Monoclinic LiAg2VS3Se from first principles

This crystal was derived from Ag3VS3Se (R3m) by replacing 33.3% of the Ag by Li in an ordered pattern.

How was it computed?
Structure relaxed by PBEsol in the program GPAW. Relaxed separately: the hybrid HSE06 (VASP) and the machine-learned potential PET-OMAD-S.

Computing times, on virtual CPUs of a shared Intel Xeon server
Method | k-points | One run
PBEsol (GPAW) | 4×4×4 | 2 min on 2 CPUs
r2SCAN (GPAW) | 4×4×4 | 5.1 min on 4 CPUs
r2SCAN0 (VASP) | 3×3×2 | not given
HSE06 (VASP) | 3×3×3 | not given
PET-OMAD-S | n/a | under 1 s on 1 CPU
One run is the wall time to compute the 8-atom cell from scratch, at fixed geometry with those k-points, plus any analysis of its bands, orbitals and charges, which differs between methods. Semilocal runs correct the energies, forces and stresses of HSE06 (VASP) for a coarse k-mesh, and a single run's time leaves them out.

The formation energy's elemental references include the S8 molecule. The HSE06 k-mesh is coarse, which can put its gap about 0.05 eV off.

Where are the atoms?
data_LiAg2VS3Se
_symmetry_space_group_name_H-M 'Cm'
_symmetry_Int_Tables_number 8
_cell_length_a 8.118
_cell_length_b 8.303
_cell_length_c 6.126
_cell_angle_alpha 90
_cell_angle_beta 92.18
_cell_angle_gamma 90
loop_
_atom_site_label
_atom_site_fract_x
_atom_site_fract_y
_atom_site_fract_z
S1 0.165 0.2092 0.9467
S2 0.9567 0 0.3819
V1 0.1691 0 0.1684
Se1 0.4009 0 0.4111
Ag1 0.4201 0.2504 0.1668
Li1 0.1641 0 0.6726

What does the calculation predict?
Band gap (eV): PBEsol gives 0.59, HSE06 gives 1.67
Formation energy (eV/atom): PBEsol gives −0.602, HSE06 gives −0.728, PET-OMAD-S gives −0.611
Volume per atom (Å³): PBEsol gives 25.79, HSE06 gives 27.68, PET-OMAD-S gives 25.74
Bulk modulus (GPa): PBEsol gives 21, PET-OMAD-S gives 19

In PBEsol the gap is nearly direct; the valence edge is mainly Ag d and S p; the conduction edge is mainly V d. r2SCAN0 typically makes a semiconductor's gap 0.7 eV too wide. The hybrid r2SCAN0 in the program VASP disagrees on the band gap, giving 2.43 eV.

What is known of its stability?
At 0 K, PBEsol finds no imaginary vibration at the zone centre.